Relaxed structures: YScInN3

Biaxial strain was applied to YScInN3 in the (10-10) plane. Positive strain is tensile. The atoms and the rest of the lattice relaxed, so that the only stress is the imposed one.

YScInN3 (P3m1), relaxed in r2SCAN (VASP):
{"group": "P3m1", "cell": {"a": 3.34, "c": 8.019}, "sites": [["In", "1b", "1/3", "2/3", 0.6714], ["N", "1a", 0, 0, 0.5063], ["N", "1b", "1/3", "2/3", 0.1557], ["N", "1c", "2/3", "1/3", 0.8421], ["Sc", "1a", 0, 0, 0.9924], ["Y", "1c", "2/3", "1/3", 0.3321]]}

YScInN3 (P3m1), relaxed in SG4 (VASP):
{"group": "P3m1", "cell": {"a": 3.319, "c": 7.945}, "sites": [["In", "1b", "1/3", "2/3", 0.6713], ["N", "1a", 0, 0, 0.5054], ["N", "1b", "1/3", "2/3", 0.1556], ["N", "1c", "2/3", "1/3", 0.8435], ["Sc", "1a", 0, 0, 0.9923], ["Y", "1c", "2/3", "1/3", 0.3319]]}

YScInN3 (P3m1), -0.75% biaxial strain in the (10-10) plane, relaxed in r2SCAN (VASP):
{"group": "Cm", "cell": {"a": 5.811, "b": 3.315, "c": 7.959, "beta": 90.19}, "sites": [["In", "2a", 0.3327, 0, 0.3285], ["N", "2a", 0.1676, 0.5, 0.1579], ["N", "2a", 0.3346, 0, 0.8445], ["N", "2a", 0.4987, 0.5, 0.4936], ["Sc", "2a", 0.4998, 0.5, 0.0077], ["Y", "2a", 0.1666, 0.5, 0.6678]]}

YScInN3 (P3m1), -0.75% biaxial strain in the (10-10) plane, relaxed in PBEsol (VASP):
{"group": "Cm", "cell": {"a": 5.781, "b": 3.297, "c": 7.89, "beta": 90.16}, "sites": [["In", "2a", 0.3326, 0, 0.3287], ["N", "2a", 0.1676, 0.5, 0.1564], ["N", "2a", 0.3347, 0, 0.8445], ["N", "2a", 0.4988, 0.5, 0.4944], ["Sc", "2a", 0.4997, 0.5, 0.0079], ["Y", "2a", 0.1666, 0.5, 0.6681]]}

YScInN3 (P3m1), -0.75% biaxial strain in the (10-10) plane, relaxed in SG4 (VASP):
{"group": "Cm", "cell": {"a": 5.776, "b": 3.294, "c": 7.885, "beta": 90.15}, "sites": [["In", "2a", 0.3327, 0, 0.3286], ["N", "2a", 0.1675, 0.5, 0.1565], ["N", "2a", 0.3347, 0, 0.8446], ["N", "2a", 0.4988, 0.5, 0.4945], ["Sc", "2a", 0.4997, 0.5, 0.0079], ["Y", "2a", 0.1667, 0.5, 0.668]]}

YScInN3 (P3m1), -1.5% biaxial strain in the (10-10) plane, relaxed in r2SCAN (VASP):
{"group": "Cm", "cell": {"a": 5.839, "b": 3.29, "c": 7.899, "beta": 90.35}, "sites": [["In", "2a", 0.332, 0, 0.3285], ["N", "2a", 0.1685, 0.5, 0.1578], ["N", "2a", 0.336, 0, 0.8446], ["N", "2a", 0.4975, 0.5, 0.4934], ["Sc", "2a", 0.4994, 0.5, 0.0079], ["Y", "2a", 0.1666, 0.5, 0.6678]]}

YScInN3 (P3m1), -1.5% biaxial strain in the (10-10) plane, relaxed in PBEsol (VASP):
{"group": "Cm", "cell": {"a": 5.809, "b": 3.272, "c": 7.83, "beta": 90.3}, "sites": [["In", "2a", 0.3319, 0, 0.3286], ["N", "2a", 0.1684, 0.5, 0.1563], ["N", "2a", 0.3361, 0, 0.8445], ["N", "2a", 0.4977, 0.5, 0.4942], ["Sc", "2a", 0.4993, 0.5, 0.0081], ["Y", "2a", "1/6", 0.5, 0.6681]]}

YScInN3 (P3m1), -1.5% biaxial strain in the (10-10) plane, relaxed in SG4 (VASP):
{"group": "Cm", "cell": {"a": 5.804, "b": 3.269, "c": 7.825, "beta": 90.26}, "sites": [["In", "2a", 0.332, 0, 0.3286], ["N", "2a", 0.1682, 0.5, 0.1564], ["N", "2a", 0.336, 0, 0.8446], ["N", "2a", 0.4978, 0.5, 0.4943], ["Sc", "2a", 0.4993, 0.5, 0.0081], ["Y", "2a", 0.1667, 0.5, 0.668]]}

YScInN3 (P3m1), -2.25% biaxial strain in the (10-10) plane, relaxed in r2SCAN (VASP):
{"group": "Cm", "cell": {"a": 5.867, "b": 3.265, "c": 7.839, "beta": 90.48}, "sites": [["In", "2a", 0.3313, 0, 0.3285], ["N", "2a", 0.1692, 0.5, 0.1577], ["N", "2a", 0.3373, 0, 0.8446], ["N", "2a", 0.4965, 0.5, 0.4933], ["Sc", "2a", 0.499, 0.5, 0.0081], ["Y", "2a", 0.1667, 0.5, 0.6678]]}

YScInN3 (P3m1), -2.25% biaxial strain in the (10-10) plane, relaxed in PBEsol (VASP):
{"group": "Cm", "cell": {"a": 5.839, "b": 3.247, "c": 7.771, "beta": 90.41}, "sites": [["In", "2a", 0.3312, 0, 0.3286], ["N", "2a", 0.169, 0.5, 0.1562], ["N", "2a", 0.3375, 0, 0.8446], ["N", "2a", 0.4967, 0.5, 0.4941], ["Sc", "2a", 0.4987, 0.5, 0.0084], ["Y", "2a", 0.1668, 0.5, 0.6682]]}

YScInN3 (P3m1), -2.25% biaxial strain in the (10-10) plane, relaxed in SG4 (VASP):
{"group": "Cm", "cell": {"a": 5.833, "b": 3.245, "c": 7.766, "beta": 90.35}, "sites": [["In", "2a", 0.3313, 0, 0.3286], ["N", "2a", 0.1688, 0.5, 0.1562], ["N", "2a", 0.3374, 0, 0.8446], ["N", "2a", 0.4969, 0.5, 0.4942], ["Sc", "2a", 0.4988, 0.5, 0.0083], ["Y", "2a", 0.1669, 0.5, 0.6681]]}

YScInN3 (P3m1), -2.25% biaxial strain in the (10-10) plane, other dimensions held, relaxed in r2SCAN (VASP):
{"group": "Cm", "cell": {"a": 5.785, "b": 3.265, "c": 7.839, "beta": 90.0}, "sites": [["In", "2a", 0.3324, 0, 0.3282], ["N", "2a", 0.1675, 0.5, 0.158], ["N", "2a", 0.3354, 0, 0.845], ["N", "2a", 0.4984, 0.5, 0.4932], ["Sc", "2a", 0.4995, 0.5, 0.0079], ["Y", "2a", 0.1669, 0.5, 0.6677]]}

YScInN3 (P3m1), -2.25% biaxial strain in the (10-10) plane, other dimensions held, relaxed in PBEsol (VASP):
{"group": "Cm", "cell": {"a": 5.754, "b": 3.247, "c": 7.771, "beta": 90.0}, "sites": [["In", "2a", 0.3323, 0, 0.3284], ["N", "2a", 0.1675, 0.5, 0.1565], ["N", "2a", 0.3354, 0, 0.8451], ["N", "2a", 0.4985, 0.5, 0.494], ["Sc", "2a", 0.4993, 0.5, 0.0081], ["Y", "2a", 0.167, 0.5, 0.668]]}

YScInN3 (P3m1), -2.25% biaxial strain in the (10-10) plane, other dimensions held, relaxed in SG4 (VASP):
{"group": "Cm", "cell": {"a": 5.749, "b": 3.245, "c": 7.766, "beta": 90.0}, "sites": [["In", "2a", 0.3323, 0, 0.3283], ["N", "2a", 0.1674, 0.5, 0.1565], ["N", "2a", 0.3354, 0, 0.8451], ["N", "2a", 0.4985, 0.5, 0.4941], ["Sc", "2a", 0.4994, 0.5, 0.008], ["Y", "2a", 0.167, 0.5, 0.6679]]}
